Relaxed structures: Y5Ga4

In Y5Ga4, a fraction x of the Ga atoms was replaced by Ge. Every composition used one cell of 9 atoms with 4 of these sites, and the atoms and the lattice relaxed.

Y5Ga4 (C2/m), relaxed in r2SCAN+D3(BJ)-ATM:
{"group": "C2/m", "cell": {"a": 10.849, "b": 4.404, "c": 9.981, "beta": 112.53}, "sites": [["Ga", "4i", 0.0498, 0.5, 0.8323], ["Ga", "4i", 0.1161, 0.5, 0.6097], ["Y", "2a", 0, 0, 0], ["Y", "4i", 0.1013, 0, 0.3915], ["Y", "4i", 0.2429, 0, 0.8245]]}

Y5Ga4 (C2/m), relaxed in HSE06:
{"group": "C2/m", "cell": {"a": 10.941, "b": 4.437, "c": 10.025, "beta": 112.38}, "sites": [["Ga", "4i", 0.0493, 0.5, 0.8328], ["Ga", "4i", 0.1163, 0.5, 0.6098], ["Y", "2a", 0, 0, 0], ["Y", "4i", 0.1009, 0, 0.3912], ["Y", "4i", 0.2411, 0, 0.8236]]}

Y5Ga3Ge (Cm), relaxed in PBEsol:
{"group": "Cm", "cell": {"a": 10.757, "b": 4.345, "c": 9.857, "beta": 112.28}, "sites": [["Ga", "2a", 0.0473, 0.5, 0.831], ["Ga", "2a", 0.382, 0, 0.3906], ["Ga", "2a", 0.4514, 0, 0.1682], ["Ge", "2a", 0.1177, 0.5, 0.6083], ["Y", "2a", 0.0022, 0, 0.0013], ["Y", "2a", 0.1025, 0, 0.3933], ["Y", "2a", 0.2434, 0, 0.8234], ["Y", "2a", 0.257, 0.5, 0.175], ["Y", "2a", 0.3964, 0.5, 0.6088]]}

Y5Ga3Ge (Cm), relaxed in r2SCAN+D3(BJ)-ATM:
{"group": "Cm", "cell": {"a": 10.84, "b": 4.377, "c": 9.918, "beta": 112.01}, "sites": [["Ga", "2a", 0.0472, 0.5, 0.8302], ["Ga", "2a", 0.3819, 0, 0.3908], ["Ga", "2a", 0.4512, 0, 0.1685], ["Ge", "2a", 0.1177, 0.5, 0.6084], ["Y", "2a", 0.0027, 0, 0.0014], ["Y", "2a", 0.1016, 0, 0.3924], ["Y", "2a", 0.2427, 0, 0.823], ["Y", "2a", 0.2582, 0.5, 0.176], ["Y", "2a", 0.3968, 0.5, 0.6093]]}

Y5Ga3Ge (Cm), relaxed in HSE06:
{"group": "Cm", "cell": {"a": 10.922, "b": 4.404, "c": 9.955, "beta": 111.86}, "sites": [["Ga", "2a", 0.046, 0.5, 0.8299], ["Ga", "2a", 0.3821, 0, 0.3913], ["Ga", "2a", 0.4525, 0, 0.1689], ["Ge", "2a", 0.1178, 0.5, 0.6082], ["Y", "2a", 0.0028, 0, 0.0015], ["Y", "2a", 0.1014, 0, 0.3921], ["Y", "2a", 0.2404, 0, 0.8213], ["Y", "2a", 0.2601, 0.5, 0.1768], ["Y", "2a", 0.3969, 0.5, 0.61]]}

Y5Ga2Ge2 (Cm), relaxed in PBEsol:
{"group": "Cm", "cell": {"a": 10.764, "b": 4.316, "c": 9.795, "beta": 112.15}, "sites": [["Ga", "2a", 0.1206, 0.5, 0.6079], ["Ga", "2a", 0.451, 0, 0.168], ["Ge", "2a", 0.047, 0.5, 0.8318], ["Ge", "2a", 0.3806, 0, 0.3923], ["Y", "2a", 0.0005, 0, 0.9996], ["Y", "2a", 0.1019, 0, 0.3904], ["Y", "2a", 0.2444, 0, 0.8265], ["Y", "2a", 0.2552, 0.5, 0.1746], ["Y", "2a", 0.3988, 0.5, 0.609]]}

Y5Ga2Ge2 (Cm), relaxed in r2SCAN+D3(BJ)-ATM:
{"group": "Cm", "cell": {"a": 10.857, "b": 4.344, "c": 9.855, "beta": 111.9}, "sites": [["Ga", "2a", 0.1207, 0.5, 0.6078], ["Ga", "2a", 0.4511, 0, 0.1689], ["Ge", "2a", 0.0472, 0.5, 0.8314], ["Ge", "2a", 0.3806, 0, 0.3923], ["Y", "2a", 0.0001, 0, 0.9996], ["Y", "2a", 0.1014, 0, 0.3898], ["Y", "2a", 0.2437, 0, 0.8253], ["Y", "2a", 0.2561, 0.5, 0.1753], ["Y", "2a", 0.3991, 0.5, 0.6095]]}

Y5Ga2Ge2 (Cm), relaxed in HSE06:
{"group": "Cm", "cell": {"a": 10.919, "b": 4.369, "c": 9.887, "beta": 111.79}, "sites": [["Ga", "2a", 0.1207, 0.5, 0.6073], ["Ga", "2a", 0.4517, 0, 0.1685], ["Ge", "2a", 0.0472, 0.5, 0.8322], ["Ge", "2a", 0.3801, 0, 0.3925], ["Y", "2a", 0.101, 0, 0.3893], ["Y", "2a", 0.2426, 0, 0.824], ["Y", "2a", 0.2575, 0.5, 0.1773], ["Y", "2a", 0.3994, 0.5, 0.61], ["Y", "2a", 0.4998, 0.5, 0.9989]]}

Y5GaGe3 (Cm), relaxed in PBEsol:
{"group": "Cm", "cell": {"a": 10.755, "b": 4.276, "c": 9.785, "beta": 112.06}, "sites": [["Ga", "2a", 0.3767, 0, 0.392], ["Ge", "2a", 0.0477, 0.5, 0.8332], ["Ge", "2a", 0.1216, 0.5, 0.6058], ["Ge", "2a", 0.4515, 0, 0.1685], ["Y", "2a", 0.0023, 0, 0.0019], ["Y", "2a", 0.0999, 0, 0.391], ["Y", "2a", 0.246, 0, 0.8275], ["Y", "2a", 0.2544, 0.5, 0.1678], ["Y", "2a", 0.4, 0.5, 0.6124]]}

Y5GaGe3 (Cm), relaxed in r2SCAN+D3(BJ)-ATM:
{"group": "Cm", "cell": {"a": 10.853, "b": 4.302, "c": 9.844, "beta": 111.81}, "sites": [["Ga", "2a", 0.3765, 0, 0.3922], ["Ge", "2a", 0.0474, 0.5, 0.8326], ["Ge", "2a", 0.1218, 0.5, 0.6055], ["Ge", "2a", 0.4513, 0, 0.1687], ["Y", "2a", 0.0025, 0, 0.0021], ["Y", "2a", 0.0996, 0, 0.3908], ["Y", "2a", 0.2456, 0, 0.8261], ["Y", "2a", 0.255, 0.5, 0.1695], ["Y", "2a", 0.4001, 0.5, 0.6125]]}

Y5GaGe3 (Cm), relaxed in HSE06:
{"group": "Cm", "cell": {"a": 10.904, "b": 4.319, "c": 9.875, "beta": 111.64}, "sites": [["Ga", "2a", 0.3768, 0, 0.3928], ["Ge", "2a", 0.0467, 0.5, 0.8324], ["Ge", "2a", 0.1218, 0.5, 0.6052], ["Ge", "2a", 0.4518, 0, 0.1685], ["Y", "2a", 0.0027, 0, 0.002], ["Y", "2a", 0.0994, 0, 0.3907], ["Y", "2a", 0.2442, 0, 0.8246], ["Y", "2a", 0.2562, 0.5, 0.1704], ["Y", "2a", 0.4003, 0.5, 0.6134]]}

Y5Ge4 (C2/m), relaxed in PBEsol:
{"group": "C2/m", "cell": {"a": 10.697, "b": 4.267, "c": 9.778, "beta": 112.09}, "sites": [["Ge", "4i", 0.046, 0.5, 0.8328], ["Ge", "4i", 0.1281, 0.5, 0.6091], ["Y", "2a", 0, 0, 0], ["Y", "4i", 0.0981, 0, 0.3906], ["Y", "4i", 0.2458, 0, 0.8308]]}

Y5Ge4 (C2/m), relaxed in r2SCAN+D3(BJ)-ATM:
{"group": "C2/m", "cell": {"a": 10.796, "b": 4.295, "c": 9.848, "beta": 111.99}, "sites": [["Ge", "4i", 0.0465, 0.5, 0.8332], ["Ge", "4i", 0.1304, 0.5, 0.61], ["Y", "2a", 0, 0, 0], ["Y", "4i", 0.0973, 0, 0.3909], ["Y", "4i", 0.2451, 0, 0.83]]}

Y5Ge4 (C2/m), relaxed in HSE06:
{"group": "C2/m", "cell": {"a": 10.826, "b": 4.322, "c": 9.858, "beta": 111.96}, "sites": [["Ge", "4i", 0.0461, 0.5, 0.8336], ["Ge", "4i", 0.1294, 0.5, 0.6092], ["Y", "2a", 0, 0, 0], ["Y", "4i", 0.0977, 0, 0.3908], ["Y", "4i", 0.2434, 0, 0.828]]}
